Crystal record: BaCuCrF6 (C2)

This crystal was derived from BaCuCoF6 (C2) by replacing Co by Ni, then replacing Ni by Cr.

r2SCAN: meta-GGA DFT (VASP), gave the structure
HSE06: hybrid DFT (VASP), at the r2SCAN geometry
PBEsol: plane-wave DFT (GPAW), relaxed for itself

Computing times, on virtual CPUs of a shared Intel Xeon server
Method | k-points | One run
r2SCAN (VASP) | 5×5×4 | not given
PBEsol (GPAW) | 5×5×4 | 2.3 min on 4 CPUs
MGGAC (VASP) | 5×5×4 | not given
MS2 (GPAW) | 5×5×4 | 6.7 min on 8 CPUs
HSE06 (VASP) | 3×3×3 | not given
PBEsol+DMFT (w2dynamics) | 6×8×8 | not given
One run is the wall time to compute the 9-atom cell from scratch, at fixed geometry with those k-points, plus any analysis of its bands, orbitals and charges, which differs between methods. DMFT's k-points and times are for primitive cells, which can have fewer atoms, and one run covers its bands and all the iterations of its loop.

A machine-learned potential finds that this structure, once disturbed, distorts and gains at least 11 meV per atom. Optical values are for the mean permittivity over polarisations, from direct transitions, broadened by 0.1 eV or more, and lack excitons, local fields and phonons. They have a k-mesh of their own (8×8×6), which can leave them a few per cent off. The onset of absorption is not the band gap. In tests on known crystals, it was typically 23% too low in PBEsol and 8% too low in r2SCAN. Where d or f shells are partly filled, semilocal DFT can put their empty levels several eV too low, or make an insulator a metal, and the spectrum is then far off. For HSE06 they come from the transitions of r2SCAN, all moved by the difference between the direct gaps, which can jump by a few tenths of an eV where that gap changes its k-point or its bands. In tests on transparent crystals, the index at 589 nm was typically 11% too high in PBEsol and 6% too high in r2SCAN, and 3 or 4% off with the hybrid HSE06. The spins were started parallel, and another order may lie lower.

Property | r2SCAN | HSE06 | PBEsol
Band gap (eV) | 0.75 | 2.79 | 0.69
Formation energy (eV/atom) | −3.004 | n/a | −2.618
Spin moment per atom (μB) | 0.33 | 0.33 | 0.33
Volume per atom (Å³) | 15.85 | n/a | 15.75
Onset of strong absorption (10 per μm), in eV | 6.58 | n/a | 6.04
Reflectance at 589 nm (%) | 4.7 | 5.2 | 5.7

In r2SCAN the valence edge is mainly Cu d; the conduction edge is mainly Cr d. Dynamical mean-field theory (PBEsol+DMFT in w2dynamics; U = 5.7 eV and J = 0.7 eV on Cr d; U = 9.4 eV and J = 0.98 eV on Cu d; a static U of 12 eV on F p) describes the paramagnet at 600 K. Such results depend on U and J, and a gap is typically 0.6 eV off. The paramagnet is an insulator, whose states are 89% Cr and Cu d just below the gap and 88% just above. It has a gap of about 3.8 eV and unscreened d moments of up to 2.9 μB.

At 0 K, the machine-learned potential SevenNet-0 finds it unstable, with imaginary vibration at the zone centre (down to 49i cm⁻¹).

The crystal is monoclinic (C2). Its primitive cell in extended XYZ format, in Å:
9
Lattice="2.8121 -4.7354 0.0359 2.8121 4.7354 0.0359 -0.2107 0 5.3546" pbc="T T T"
F 3.327 -0.026 3.857
F 2.086 -0.026 1.57
F 3.462 -2.756 3.891
F 1.951 -2.756 1.535
F 1.032 -1.511 3.661
F 4.382 -1.511 1.765
Cr 2.707 -1.449 2.713
Cu 2.707 1.705 2.713
Ba 2.812 -4.695 0.036

Ba has 6 F at 2.60 to 2.61 Å; Cr has 6 F at 1.92 to 1.93 Å; Cu has 6 F at 2.14 to 2.37 Å.